Relaxed structures: Fe5SbAs3

Shear strain was applied to Fe5SbAs3 between [001] and [100]. The strain is the decrease of the right angle between them, in hundredths of a radian. Indices refer to the conventional cell of the ordered crystal (Imm2). Only the atoms relaxed in the strained cells.

Fe5SbAs3 (Imm2), spin-polarized, relaxed in PBEsol:
{"group": "Imm2", "cell": {"a": 3.727, "b": 9.733, "c": 6.864}, "sites": [["As", "2b", 0, 0.5, 0.2836], ["As", "4d", 0, 0.2502, 0.9907], ["Fe", "2a", 0, 0, 0.9878], ["Fe", "4d", 0, 0.1331, 0.6668], ["Fe", "4d", 0, 0.3749, 0.6638], ["Sb", "2a", 0, 0, 0.3572]]}

Fe5SbAs3 (Imm2), spin-polarized, relaxed in r2SCAN (doubtful):
{"group": "Imm2", "cell": {"a": 3.934, "b": 10.118, "c": 7.092}, "sites": [["As", "2b", 0, 0.5, 0.289], ["As", "4d", 0, 0.2522, 0.9963], ["Fe", "2a", 0, 0, 0.9897], ["Fe", "4d", 0, 0.1308, 0.6749], ["Fe", "4d", 0, 0.3775, 0.6491], ["Sb", "2a", 0, 0, 0.3521]]}

Fe5SbAs3 (Imm2), +2.25% shear strain between [001] and [100], spin-polarized, relaxed in PBEsol:
{"group": "Cm", "cell": {"a": 7.737, "b": 9.733, "c": 3.727, "beta": 117.51}, "sites": [["As", "2a", 0.2164, 0, 0.7148], ["As", "4b", 0.0094, 0.2501, 0.006], ["Fe", "2a", 0.0122, 0, 0.0141], ["Fe", "4b", 0.3332, 0.1331, 0.33], ["Fe", "4b", 0.3361, 0.3749, 0.3389], ["Sb", "2a", 0.1428, 0.5, 0.6499]]}

Fe5SbAs3 (Imm2), +2.25% shear strain between [001] and [100], spin-polarized, relaxed in r2SCAN (doubtful):
{"group": "Cm", "cell": {"a": 8.033, "b": 10.102, "c": 3.935, "beta": 118.04}, "sites": [["As", "2a", 0.2109, 0, 0.7074], ["As", "4b", 0.0038, 0.2524, 0.0002], ["Fe", "2a", 0.0103, 0, 0.0114], ["Fe", "4b", 0.3252, 0.1304, 0.32], ["Fe", "4b", 0.3508, 0.3774, 0.3548], ["Sb", "2a", 0.1479, 0.5, 0.6598]]}

Fe5SbAs3 (Imm2), +4.5% shear strain between [001] and [100], spin-polarized, relaxed in PBEsol:
{"group": "Cm", "cell": {"a": 7.663, "b": 9.733, "c": 3.728, "beta": 116.5}, "sites": [["As", "2a", 0.2164, 0, 0.7132], ["As", "4b", 0.0095, 0.2498, 0.0027], ["Fe", "2a", 0.0122, 0, 0.0159], ["Fe", "4b", 0.3334, 0.133, 0.327], ["Fe", "4b", 0.3358, 0.3748, 0.3415], ["Sb", "2a", 0.1427, 0.5, 0.657]]}

Fe5SbAs3 (Imm2), +4.5% shear strain between [001] and [100], spin-polarized, relaxed in r2SCAN (doubtful):
{"group": "Cm", "cell": {"a": 7.956, "b": 10.102, "c": 3.936, "beta": 117.04}, "sites": [["As", "2a", 0.2108, 0, 0.7039], ["As", "4b", 0.004, 0.2521, 0.9969], ["Fe", "2a", 0.0105, 0, 0.0127], ["Fe", "4b", 0.3255, 0.1303, 0.3158], ["Fe", "4b", 0.3503, 0.3774, 0.3581], ["Sb", "2a", 0.1478, 0.5, 0.6705]]}

Fe5SbAs3 (Imm2), +6.75% shear strain between [001] and [100], spin-polarized, relaxed in PBEsol:
{"group": "Cm", "cell": {"a": 7.591, "b": 9.733, "c": 3.729, "beta": 115.49}, "sites": [["As", "2a", 0.2163, 0, 0.7114], ["As", "4b", 0.0096, 0.2494, 0.9996], ["Fe", "2a", 0.0122, 0, 0.0176], ["Fe", "4b", 0.3337, 0.133, 0.3242], ["Fe", "4b", 0.3354, 0.3746, 0.344], ["Sb", "2a", 0.1427, 0.5, 0.6641]]}

Fe5SbAs3 (Imm2), +6.75% shear strain between [001] and [100], spin-polarized, relaxed in r2SCAN (doubtful):
{"group": "Cm", "cell": {"a": 7.879, "b": 10.102, "c": 3.937, "beta": 116.04}, "sites": [["As", "2a", 0.2106, 0, 0.7005], ["As", "4b", 0.0042, 0.2517, 0.9939], ["Fe", "2a", 0.0107, 0, 0.0142], ["Fe", "4b", 0.3261, 0.1301, 0.3123], ["Fe", "4b", 0.3496, 0.3773, 0.3609], ["Sb", "2a", 0.1476, 0.5, 0.6799]]}
